Relaxed structures: Sc2InGaO6

In Sc2InGaO6, one Ga atom in 4 was replaced by Al, Cd or Pb. All runs used one cell of 40 atoms, in which the atoms and the lattice relaxed.

Al substituting for Ga in Sc2InGaO6 (R3), 1 in 4, relaxed in PBEsol (VASP):
{"group": "R3", "cell": {"a": 10.551, "c": 14.112}, "sites": [["Al", "3a", 0, 0, 0.85], ["Ga", "9b", 0.1666, 0.3335, 0.1863], ["In", "3a", 0, 0, 0.3598], ["In", "9b", 0, 0.4994, 0.3594], ["O", "9b", 0.0069, 0.3252, 0.5815], ["O", "9b", 0.007, 0.8471, 0.2473], ["O", "9b", 0.0075, 0.8255, 0.5812], ["O", "9b", 0.0245, 0.6865, 0.0851], ["O", "9b", 0.025, 0.187, 0.0859], ["O", "9b", 0.1423, 0.0022, 0.755], ["O", "9b", 0.161, 0.4745, 0.0855], ["O", "9b", 0.1675, 0.1532, 0.9127], ["Sc", "3a", 0, 0, 0.1462], ["Sc", "3a", 0, 0, 0.642], ["Sc", "9b", 0.0025, 0.5022, 0.6412], ["Sc", "9b", 0.1677, 0.8323, 0.4795]]}

Cd substituting for Ga in Sc2InGaO6 (R3), 1 in 4, spin-polarized, relaxed in PBEsol (VASP):
{"group": "R3", "cell": {"a": 10.653, "c": 14.268}, "sites": [["Cd", "3a", 0, 0, 0.86], ["Ga", "9b", 0.0006, 0.5005, 0.854], ["In", "3a", 0, 0, 0.3594], ["In", "9b", 0.0005, 0.5018, 0.3604], ["O", "9b", 0.0041, 0.8277, 0.5791], ["O", "9b", 0.0056, 0.3459, 0.2456], ["O", "9b", 0.0095, 0.8505, 0.2478], ["O", "9b", 0.0247, 0.1855, 0.084], ["O", "9b", 0.0261, 0.6873, 0.0874], ["O", "9b", 0.1534, 0.6836, 0.5845], ["O", "9b", 0.1571, 0.0119, 0.7445], ["O", "9b", 0.1637, 0.4764, 0.0858], ["Sc", "3a", 0, 0, 0.1463], ["Sc", "3a", 0, 0, 0.6413], ["Sc", "9b", 0.0042, 0.5026, 0.1469], ["Sc", "9b", 0.1683, 0.3386, 0.9777]]}

Pb substituting for Ga in Sc2InGaO6 (R3), 1 in 4, spin-polarized, relaxed in PBEsol (VASP):
{"group": "R3", "cell": {"a": 10.705, "c": 14.256}, "sites": [["Ga", "9b", 0.0002, 0.5009, 0.8549], ["In", "3a", 0, 0, 0.3578], ["In", "9b", 0.0036, 0.504, 0.3615], ["O", "9b", 0.003, 0.8294, 0.5793], ["O", "9b", 0.0054, 0.3457, 0.2445], ["O", "9b", 0.0105, 0.8519, 0.2469], ["O", "9b", 0.0234, 0.184, 0.081], ["O", "9b", 0.0275, 0.6885, 0.0876], ["O", "9b", 0.1434, 0.6833, 0.5839], ["O", "9b", 0.1582, 0.0135, 0.7467], ["O", "9b", 0.1656, 0.4774, 0.0851], ["Pb", "3a", 0, 0, 0.8681], ["Sc", "3a", 0, 0, 0.1445], ["Sc", "3a", 0, 0, 0.6418], ["Sc", "9b", 0.0091, 0.505, 0.1461], ["Sc", "9b", 0.1687, 0.3416, 0.9783]]}
